Monoclinic Tl3In2I5 from first principles

The starting structure is a calculated one from the Alexandria database (agm005596998).

Structure relaxed by HSE06 in our DFT code. Also run on that structure: r2SCAN+SOC (our DFT code). Relaxed separately: r2SCAN (our DFT code) and the machine-learned potential PET-MAD-S 1.6.

Computing times, on virtual CPUs of a shared AMD EPYC server
Method | k-points | One run
HSE06 (our DFT code) | 6×6×6 | 50 s on 16 CPUs
r2SCAN (our DFT code) | 6×6×6 | 84 s on 2 CPUs
MS0 (VASP) | 6×6×6 | not given
r2SCAN+SOC (our DFT code) | 6×6×6 | 73 s on 8 CPUs
HSEsol (our DFT code) | 3×3×3 | 62 s on 2 CPUs
PET-MAD-S 1.6 | n/a | under 1 s on 1 CPU
One run is the wall time to compute the 10-atom cell from scratch, at fixed geometry with those k-points, plus any analysis of its bands, orbitals and charges, which differs between methods.

The formation energy's elemental references include the I2 molecule.

The crystal is monoclinic (C2/m). Its primitive cell in fractional coordinates:
a, b, c = 5.006, 8.669, 11.193 Å; α, β, γ = 75.03°, 102.92°, 106.78°
In 0.5993 0.7976 0.4009
In 0.4007 0.2024 0.5991
I 0 0.5 0.5
I 0.8008 0.9041 0.6974
I 0.1992 0.0959 0.3026
I 0.5994 0.3007 0.8981
I 0.4006 0.6993 0.1019
Tl 0 0 0
Tl 0.7984 0.3965 0.2003
Tl 0.2016 0.6035 0.7997

Tl has 6 I at 3.55 Å; In has 6 I at 3.52 to 3.53 Å.

At 0 K, PBEsol in our DFT code finds no imaginary vibration at the zone centre.

Property | Method and value
Band gap (eV) | HSE06 gives 2.32, r2SCAN gives 1.93, r2SCAN+SOC gives 1.79
Formation energy (eV/atom) | HSE06 gives −0.715, r2SCAN gives −0.773, PET-MAD-S 1.6 gives −0.781
Volume per atom (Å³) | HSE06 gives 44.34, r2SCAN gives 43.29, PET-MAD-S 1.6 gives 42.87
Bulk modulus (GPa) | PET-MAD-S 1.6 gives 15
Shear modulus (GPa) | PET-MAD-S 1.6 gives 5
Debye temperature from elasticity (K) | PET-MAD-S 1.6 gives 88
Highest TO phonon at Γ (cm⁻¹) | PET-MAD-S 1.6 gives 74

In HSE06 the gap is direct.